Orthorhombic Mg2Cu2SiGeO8 from first principles

This crystal was derived from MgZnSiO4 (Imma; itself made from Mg2SiO4 by substitution) by replacing 50% of the Si by Ge in an ordered pattern, then replacing Zn by Cu.

PBEsol: plane-wave DFT (VASP), gave the structure
MACE-MPA-0: machine-learned potential, relaxed for itself

Computing times, on virtual CPUs of a shared server
Method | k-points | One run
PBEsol (VASP) | 7×7×7 | 3.1 min on 8 CPUs
MACE-MPA-0 | n/a | 1 s on 1 CPU
One run is the wall time to compute the 14-atom cell from scratch, at fixed geometry with those k-points, plus any analysis of its bands, orbitals and charges, which differs between methods.

A machine-learned potential finds that this structure, once disturbed, distorts and gains at least 8 meV per atom. The density of states is a broadened average over interpolated bands, and can be 20% or more from the value at the Fermi level itself. PBEsol often misses the gap of magnetic compounds like this one. Bulk Mg2Cu2SiGeO8 was computed with parallel spins. At its relaxed geometry under PBEsol, one antiparallel start ends within 15 meV per magnetic atom, so the true order is left open.

The crystal is orthorhombic, Imm2 (No. 44), with a = 5.737 Å, b = 5.933 Å, c = 8.057 Å. Its sites are O 4c (0.259, 0, 0.498), 4d (0, 0.272, 0.758), 4c (0.254, 0, 0.995), 4d (0, 0.246, 0.248); Mg 4d (0, 0.249, 0.502); Ge 2a (0, 0, 0.122); Si 2b (1/2, 0, 0.380); Cu 4c (0.249, 0, 0.749).

Property | PBEsol | MACE-MPA-0
Formation energy (eV/atom) | −1.945 | −1.985
Spin moment per atom (μB) | 0.14 | n/a
Volume per atom (Å³) | 9.79 | 10.25
Density of states within 0.4 eV of E_F (states/eV per atom) | 0.31 | n/a

It has no band gap in PBEsol, and the states at the Fermi level are mainly Cu d and O p. Local-orbital PBE in the program CP2K disagrees on the band gap, giving 0.56 eV.

At 0 K, MACE-MPA-0 finds it unstable against strain.